Relaxed structures: Ga4Al2As5Sb

In Ga4Al2As5Sb, one As atom in 15 (site 2 of 5) was replaced by Si, Ge or Te. All runs used one cell of 36 atoms, in which the atoms and the lattice relaxed.

Si substituting for As (site 2 of 5) in Ga4Al2As5Sb (P3m1), 1 in 15, relaxed in PBE (VASP):
{"group": "P31m", "cell": {"a": 7.089, "c": 20.439}, "sites": [["Al", "1a", 0, 0, 0.4898], ["Al", "2b", "1/3", "2/3", 0.4883], ["Al", "3c", 0, 0.3288, 0.6803], ["As", "1a", 0, 0, 0.0415], ["As", "1a", 0, 0, 0.3686], ["As", "2b", "1/3", "2/3", 0.0421], ["As", "2b", "1/3", "2/3", 0.3675], ["As", "2b", "1/3", "2/3", 0.7157], ["As", "3c", 0, 0.3313, 0.879], ["As", "3c", 0, 0.3329, 0.2047], ["Ga", "1a", 0, 0, 0.1633], ["Ga", "1a", 0, 0, 0.8332], ["Ga", "2b", "1/3", "2/3", 0.1639], ["Ga", "2b", "1/3", "2/3", 0.8386], ["Ga", "3c", 0, 0.3326, 0.3264], ["Ga", "3c", 0, 0.334, 0.0007], ["Sb", "3c", 0, 0.3355, 0.5463], ["Si", "1a", 0, 0, 0.715]]}

Ge substituting for As (site 2 of 5) in Ga4Al2As5Sb (P3m1), 1 in 15, relaxed in PBE (VASP):
{"group": "P31m", "cell": {"a": 7.096, "c": 20.456}, "sites": [["Al", "1a", 0, 0, 0.4902], ["Al", "2b", "1/3", "2/3", 0.4878], ["Al", "3c", 0, 0.3322, 0.6795], ["As", "1a", 0, 0, 0.0415], ["As", "1a", 0, 0, 0.3689], ["As", "2b", "1/3", "2/3", 0.0424], ["As", "2b", "1/3", "2/3", 0.3671], ["As", "2b", "1/3", "2/3", 0.716], ["As", "3c", 0, 0.3319, 0.8794], ["As", "3c", 0, 0.3327, 0.2048], ["Ga", "1a", 0, 0, 0.1632], ["Ga", "1a", 0, 0, 0.8345], ["Ga", "2b", "1/3", "2/3", 0.1641], ["Ga", "2b", "1/3", "2/3", 0.839], ["Ga", "3c", 0, 0.3322, 0.3264], ["Ga", "3c", 0, 0.3344, 0.0011], ["Ge", "1a", 0, 0, 0.7143], ["Sb", "3c", 0, 0.3365, 0.5458]]}

Te substituting for As (site 2 of 5) in Ga4Al2As5Sb (P3m1), 1 in 15, relaxed in PBE (VASP):
{"group": "P31m", "cell": {"a": 7.178, "c": 20.441}, "sites": [["Al", "1a", 0, 0, 0.49], ["Al", "2b", "1/3", "2/3", 0.4872], ["Al", "3c", 0, 0.3608, 0.67], ["As", "1a", 0, 0, 0.0421], ["As", "1a", 0, 0, 0.3683], ["As", "2b", "1/3", "2/3", 0.0434], ["As", "2b", "1/3", "2/3", 0.3663], ["As", "2b", "1/3", "2/3", 0.7161], ["As", "3c", 0, 0.3326, 0.2047], ["As", "3c", 0, 0.3377, 0.8808], ["Ga", "1a", 0, 0, 0.1654], ["Ga", "1a", 0, 0, 0.8515], ["Ga", "2b", "1/3", "2/3", 0.1664], ["Ga", "2b", "1/3", "2/3", 0.8408], ["Ga", "3c", 0, 0.3323, 0.3274], ["Ga", "3c", 0, 0.3349, 0.0049], ["Sb", "3c", 0, 0.3358, 0.5401], ["Te", "1a", 0, 0, 0.7142]]}
